Relaxed structures: Pt3Se4Te2

Films of Pt3Se4Te2 with (100) faces were cut to different thicknesses. Each has the bulk's composition, and bare surfaces. Indices refer to the conventional cell of the ordered crystal (C2/m). On the hexagonal axes of the simpler crystal in which Se and Te aren't told apart, (100) is of the type {10-10}. The in-plane lattice was held at the bulk's, and all atoms relaxed.

Pt3Se4Te2 (C2/m), relaxed in PBE (Quantum ESPRESSO):
{"group": "C2/m", "cell": {"a": 6.743, "b": 11.672, "c": 5.375, "beta": 91.34}, "sites": [["Pt", "2a", 0, 0, 0], ["Pt", "4g", 0, 0.3288, 0], ["Se", "8j", 0.1737, 0.1637, 0.2314], ["Te", "4i", 0.1661, 0.5, 0.2714]]}

The (100) surface of Pt3Se4Te2 (C2/m), 6.7 Å film, relaxed in PBE (Quantum ESPRESSO):
18
Lattice="5.3757 0 0 0 11.6719 0 0 0 18.658" pbc="T T F"
Te 1.477 0 6.64
Se 1.571 3.943 6.921
Se 1.571 7.728 6.921
Pt 0.163 2.059 7.739
Pt 0.163 9.613 7.739
Pt 0.183 5.836 7.759
Te 3.951 0 8.421
Se 4.082 3.957 8.506
Se 4.082 7.715 8.506
Se 1.483 1.879 10.152
Te 1.615 5.836 10.237
Se 1.483 9.793 10.152
Pt 0.007 0 10.899
Pt 0.027 3.777 10.919
Pt 0.027 7.895 10.919
Se 3.995 1.893 11.737
Se 3.995 9.779 11.737
Te 4.089 5.836 12.018

The (100) surface of Pt3Se4Te2 (C2/m), 10.1 Å film, relaxed in PBE (Quantum ESPRESSO):
27
Lattice="5.3757 0 0 0 11.6719 0 0 0 22.0097" pbc="T T F"
Se 1.455 3.951 6.527
Se 1.455 7.721 6.527
Te 1.831 0 6.556
Pt 0.336 5.836 7.646
Pt 0.481 2.055 7.691
Pt 0.481 9.617 7.691
Te 4.232 0 8.413
Se 4.433 3.891 8.65
Se 4.433 7.781 8.65
Se 1.469 1.87 10.035
Te 1.612 5.836 10.013
Se 1.469 9.802 10.035
Pt 0.127 0 11.005
Pt 0.127 3.806 11.005
Pt 0.127 7.866 11.005
Se 4.16 1.87 11.974
Te 4.017 5.836 11.997
Se 4.16 9.802 11.974
Se 1.196 3.891 13.359
Se 1.196 7.781 13.359
Te 1.397 0 13.597
Pt 5.148 2.055 14.318
Pt 5.148 9.617 14.318
Pt 5.293 5.836 14.363
Te 3.798 0 15.454
Se 4.174 3.951 15.483
Se 4.174 7.721 15.483

The (100) surface of Pt3Se4Te2 (C2/m), 13.4 Å film, relaxed in PBE (Quantum ESPRESSO):
36
Lattice="5.3757 0 0 0 11.6719 0 0 0 25.3613" pbc="T T F"
Te 1.867 0 6.549
Se 1.615 3.949 6.576
Se 1.615 7.723 6.576
Pt 0.42 5.836 7.633
Pt 0.542 2.051 7.681
Pt 0.542 9.621 7.681
Te 4.327 0 8.485
Se 4.519 3.904 8.654
Se 4.519 7.768 8.654
Te 1.774 5.836 9.95
Se 1.572 1.864 9.981
Se 1.572 9.808 9.981
Pt 0.239 0 11.002
Pt 0.293 3.818 10.986
Pt 0.293 7.854 10.986
Se 4.296 1.926 12.02
Te 4.161 5.836 11.95
Se 4.296 9.746 12.02
Se 1.397 3.91 13.341
Se 1.397 7.762 13.341
Te 1.532 0 13.411
Pt 0.024 2.018 14.375
Pt 0.077 5.836 14.359
Pt 0.024 9.654 14.375
Te 3.918 0 15.412
Se 4.12 3.972 15.381
Se 4.12 7.7 15.381
Se 1.173 1.932 16.707
Se 1.173 9.74 16.707
Te 1.365 5.836 16.877
Pt 5.272 0 17.728
Pt 5.151 3.785 17.68
Pt 5.151 7.887 17.68
Se 4.077 1.887 18.785
Te 3.826 5.836 18.813
Se 4.077 9.785 18.785
